Computed properties of Sc5AlN6 (Pmmm)

Sc5AlN6 was built from Sc5InN6 (Pmmm; itself made from ScN by substitution) by replacing In by Al.

The geometry is from HSE06 (our DFT code, 420 eV cutoff) under symmetry constraints. Values from r2SCAN (our DFT code) and the machine-learned potential SevenNet-0 follow a separate relaxation.

Computing times, on virtual CPUs of a shared AMD EPYC server
Method | k-points | One run
HSE06 (our DFT code) | 7×5×3 | 42 s on 2 CPUs
r2SCAN (our DFT code) | 7×5×3 | 34 s on 1 CPU
DD-RSH-CAM (our DFT code) | 4×3×2 | 50 s on 1 CPU
SevenNet-0 | n/a | under 1 s on 1 CPU
One run is the wall time to compute the 12-atom cell from scratch, at fixed geometry with those k-points, plus any analysis of its bands, orbitals and charges, which differs between methods. One run of DD-RSH-CAM (our DFT code) leaves out the run for its permittivity.

The crystal is orthorhombic (Pmmm). Its primitive cell in POSCAR format:
Sc5AlN6
1.0
3.1204 0 0
0 4.4534 0
0 0 9.358
N Sc Al
6 5 1
Direct
0 0.5 0.846
0.5 0 0
0 0.5 0.154
0.5 0 0.3312
0 0.5 0.5
0.5 0 0.6688
0 0 0.8388
0 0 0.1612
0.5 0.5 0.3285
0 0 0.5
0.5 0.5 0.6715
0.5 0.5 0

Sc has 6 N at 2.17 to 2.26 Å; Al has 6 N at 2.12 to 2.23 Å.

Property | HSE06 | r2SCAN | SevenNet-0
Band gap (eV) | 1.17 | 0.55 | n/a
Formation energy (eV/atom) | −1.909 | −2.007 | −1.800
Volume per atom (Å³) | 10.84 | 10.91 | 10.98
Bulk modulus (GPa) | n/a | n/a | 202
Harmonic-mean hole mass (m_e) | n/a | 0.37 | n/a
Shear modulus (GPa) | n/a | n/a | 110

In HSE06 the gap is nearly direct. PBEsol in our DFT code disagrees on the shear modulus, giving 162 GPa. Local-orbital PBEsol in the program SIESTA disagrees on the band gap, giving 0.07 eV.

At 0 K, PBEsol in our DFT code finds no imaginary vibration at the zone centre, though r2SCAN finds it unstable, with imaginary vibration at the zone centre (down to 96i cm⁻¹).